Relaxed structures: TiTaAl4

Films of TiTaAl4 with (010) faces were cut to different thicknesses. Each has the bulk's composition, and bare surfaces. Indices refer to the conventional cell of the ordered crystal (Amm2). The in-plane lattice was held at the bulk's, and all atoms relaxed.

TiTaAl4 (Amm2), relaxed in PBE (Quantum ESPRESSO):
{"group": "Amm2", "cell": {"a": 3.784, "b": 3.937, "c": 13.151}, "sites": [["Al", "2a", 0, 0, 0.4247], ["Al", "2a", 0, 0, 0.7493], ["Al", "2b", 0.5, 0, 0.2502], ["Al", "2b", 0.5, 0, 0.5767], ["Ta", "2b", 0.5, 0, 0.9149], ["Ti", "2a", 0, 0, 0.0841]]}

The (010) surface of TiTaAl4 (Amm2), 3.9 Å film, relaxed in PBE (Quantum ESPRESSO):
12
Lattice="13.1514 0 0 0 3.7843 0 0 0 14.9691" pbc="T T F"
Al 1.151 0 6.424
Al 3.321 1.892 6.356
Ti 5.57 0 6.499
Al 9.821 0 6.509
Al 11.929 1.892 6.608
Ta 7.663 1.892 6.747
Ta 1.088 1.892 8.222
Al 5.353 1.892 8.361
Al 3.245 0 8.46
Al 7.726 0 8.545
Ti 12.145 0 8.47
Al 9.897 1.892 8.613

The (010) surface of TiTaAl4 (Amm2), 5.9 Å film, relaxed in PBE (Quantum ESPRESSO):
18
Lattice="13.1514 0 0 0 3.7843 0 0 0 16.9381" pbc="T T F"
Al 9.814 0 6.433
Al 3.302 1.892 6.443
Al 1.272 0 6.52
Ti 5.487 0 6.507
Ta 7.706 1.892 6.602
Al 11.886 1.892 6.563
Al 3.301 0 8.469
Al 7.548 0 8.469
Ti 12.131 0 8.469
Ta 1.054 1.892 8.469
Al 5.574 1.892 8.469
Al 9.82 1.892 8.469
Ta 7.706 1.892 10.336
Al 1.272 0 10.418
Ti 5.487 0 10.431
Al 11.886 1.892 10.375
Al 9.814 0 10.506
Al 3.302 1.892 10.495

The (010) surface of TiTaAl4 (Amm2), 7.9 Å film, relaxed in PBE (Quantum ESPRESSO):
24
Lattice="13.1514 0 0 0 3.7843 0 0 0 18.9072" pbc="T T F"
Ti 5.494 0 6.445
Al 9.846 0 6.384
Al 3.272 1.892 6.436
Ta 7.718 1.892 6.526
Al 1.221 0 6.561
Al 11.922 1.892 6.556
Al 7.576 0 8.394
Al 5.56 1.892 8.378
Al 9.846 1.892 8.447
Al 3.287 0 8.479
Ti 12.095 0 8.505
Ta 1.071 1.892 8.558
Ta 7.647 1.892 10.349
Ti 5.519 0 10.402
Al 9.863 0 10.428
Al 1 0 10.513
Al 3.271 1.892 10.46
Al 12.136 1.892 10.529
Al 7.796 0 12.347
Ta 1.143 1.892 12.381
Al 5.347 1.892 12.352
Al 3.27 0 12.523
Ti 12.07 0 12.462
Al 9.848 1.892 12.471
